Relaxed structures: Mn3Sb

The outermost plane of Mn on both faces of a (111) film of Mn3Sb was replaced by Fe, Ni or Rh. The film has 16 atoms in its cell. They relaxed, at the in-plane lattice that an earlier step gave it.

A (111) film of Mn3Sb, about 9 Å thick, spin-polarized, relaxed in PBEsol:
16
Lattice="5.3127 0 0 -2.6564 4.601 0 0 0 19.507" pbc="T T F"
Sb 2.656 1.534 6.235
Mn 0 1.475 6.628
Mn -1.379 3.864 6.628
Mn 1.379 3.864 6.628
Mn 1.367 0.789 8.646
Mn 3.946 0.789 8.646
Mn 2.656 3.023 8.646
Sb 0 3.067 8.756
Sb 0 0 10.751
Mn 2.656 0.045 10.861
Mn 1.367 2.278 10.861
Mn 3.946 2.278 10.861
Mn 0 1.593 12.879
Mn -1.277 3.805 12.879
Mn 1.277 3.805 12.879
Sb 2.656 1.534 13.272

A (111) film of Mn3Sb, about 9 Å thick, with Fe for the outermost Mn, spin-polarized, relaxed in PBEsol:
16
Lattice="5.3127 0 0 -2.6564 4.601 0 0 0 20.0363" pbc="T T F"
Sb 2.656 1.534 6.539
Fe 0 1.399 6.916
Fe -1.445 3.902 6.916
Fe 1.445 3.902 6.916
Mn 1.355 0.782 8.934
Mn 3.958 0.782 8.934
Mn 2.656 3.037 8.934
Sb 0 3.067 8.957
Sb 0 0 11.079
Mn 2.656 0.03 11.102
Mn 1.355 2.285 11.102
Mn 3.958 2.285 11.102
Fe 0 1.668 13.12
Fe -1.211 3.767 13.12
Fe 1.211 3.767 13.12
Sb 2.656 1.534 13.497

A (111) film of Mn3Sb, about 9 Å thick, with Ni for the outermost Mn, spin-polarized, relaxed in PBEsol:
16
Lattice="5.3127 0 0 -2.6564 4.601 0 0 0 20.0363" pbc="T T F"
Sb 2.656 1.534 6.581
Ni 0 1.477 6.94
Ni -1.377 3.862 6.94
Ni 1.377 3.862 6.94
Mn 1.354 0.782 8.905
Mn 3.958 0.782 8.905
Mn 2.656 3.037 8.905
Sb 0 3.067 8.975
Sb 0 0 11.062
Mn 2.656 0.03 11.131
Mn 1.354 2.285 11.131
Mn 3.958 2.285 11.131
Ni 0 1.59 13.096
Ni -1.279 3.806 13.096
Ni 1.279 3.806 13.096
Sb 2.656 1.534 13.456

A (111) film of Mn3Sb, about 9 Å thick, with Rh for the outermost Mn, spin-polarized, relaxed in PBEsol:
16
Lattice="5.3127 0 0 -2.6564 4.601 0 0 0 20.0363" pbc="T T F"
Sb 2.656 1.534 6.45
Rh 0 1.523 6.83
Rh -1.337 3.839 6.83
Rh 1.337 3.839 6.83
Mn 1.361 0.786 8.884
Mn 3.952 0.786 8.884
Mn 2.656 3.029 8.884
Sb 0 3.067 9.016
Sb 0 0 11.02
Mn 2.656 0.038 11.152
Mn 1.361 2.281 11.152
Mn 3.952 2.281 11.152
Rh 0 1.544 13.207
Rh -1.319 3.829 13.207
Rh 1.319 3.829 13.207
Sb 2.656 1.534 13.586
